Relaxed structures: PtCu

In PtCu, every Pt atom was replaced by Ag or Au. Each began in the structure of PtCu, and the atoms and the lattice relaxed within its symmetry.

PtCu (R-3m), relaxed in optPBE-vdW (VASP):
{"group": "R-3m", "cell": {"a": 2.754, "c": 12.991}, "sites": [["Cu", "3b", 0, 0, 0.5], ["Pt", "3a", 0, 0, 0]]}

AgCu (R-3m), relaxed in AM05 (VASP):
{"group": "R-3m", "cell": {"a": 2.742, "c": 13.062}, "sites": [["Ag", "3a", 0, 0, 0], ["Cu", "3b", 0, 0, 0.5]]}

AgCu (R-3m), relaxed in optPBE-vdW (VASP):
{"group": "R-3m", "cell": {"a": 2.82, "c": 13.33}, "sites": [["Ag", "3a", 0, 0, 0], ["Cu", "3b", 0, 0, 0.5]]}

AgCu (R-3m), relaxed in r2SCAN+SOC (our DFT code):
{"group": "R-3m", "cell": {"a": 2.767, "c": 13.148}, "sites": [["Ag", "3a", 0, 0, 0], ["Cu", "3b", 0, 0, 0.5]]}

AgCu (R-3m), relaxed in HSE06 (our DFT code):
{"group": "R-3m", "cell": {"a": 2.819, "c": 13.147}, "sites": [["Ag", "3a", 0, 0, 0], ["Cu", "3b", 0, 0, 0.5]]}

AuCu (R-3m), relaxed in AM05 (VASP):
{"group": "R-3m", "cell": {"a": 2.793, "c": 12.817}, "sites": [["Au", "3a", 0, 0, 0], ["Cu", "3b", 0, 0, 0.5]]}

AuCu (R-3m), relaxed in optPBE-vdW (VASP):
{"group": "R-3m", "cell": {"a": 2.903, "c": 12.81}, "sites": [["Au", "3a", 0, 0, 0], ["Cu", "3b", 0, 0, 0.5]]}

AuCu (R-3m), relaxed in r2SCAN+SOC (our DFT code):
{"group": "R-3m", "cell": {"a": 2.839, "c": 12.667}, "sites": [["Au", "3a", 0, 0, 0], ["Cu", "3b", 0, 0, 0.5]]}

AgCu (R-3m), held on the lattice of PtCu, relaxed in r2SCAN (our DFT code):
{"group": "R-3m", "cell": {"a": 2.716, "c": 12.785}, "sites": [["Ag", "3a", 0, 0, 0], ["Cu", "3b", 0, 0, 0.5]]}

AgCu (R-3m), held on the lattice of PtCu, relaxed in PBEsol (our DFT code):
{"group": "R-3m", "cell": {"a": 2.698, "c": 12.753}, "sites": [["Ag", "3a", 0, 0, 0], ["Cu", "3b", 0, 0, 0.5]]}

AgCu (R-3m), held on the lattice of PtCu, relaxed in AM05 (VASP):
{"group": "R-3m", "cell": {"a": 2.69, "c": 12.76}, "sites": [["Ag", "3a", 0, 0, 0], ["Cu", "3b", 0, 0, 0.5]]}

AgCu (R-3m), held on the lattice of PtCu, relaxed in optPBE-vdW (VASP):
{"group": "R-3m", "cell": {"a": 2.754, "c": 12.991}, "sites": [["Ag", "3a", 0, 0, 0], ["Cu", "3b", 0, 0, 0.5]]}

AgCu (R-3m), held on the lattice of PtCu, relaxed in r2SCAN+SOC (our DFT code):
{"group": "R-3m", "cell": {"a": 2.712, "c": 12.801}, "sites": [["Ag", "3a", 0, 0, 0], ["Cu", "3b", 0, 0, 0.5]]}

AgCu (R-3m), held on the lattice of PtCu, relaxed in HSE06 (our DFT code):
{"group": "R-3m", "cell": {"a": 2.702, "c": 13.012}, "sites": [["Ag", "3a", 0, 0, 0], ["Cu", "3b", 0, 0, 0.5]]}
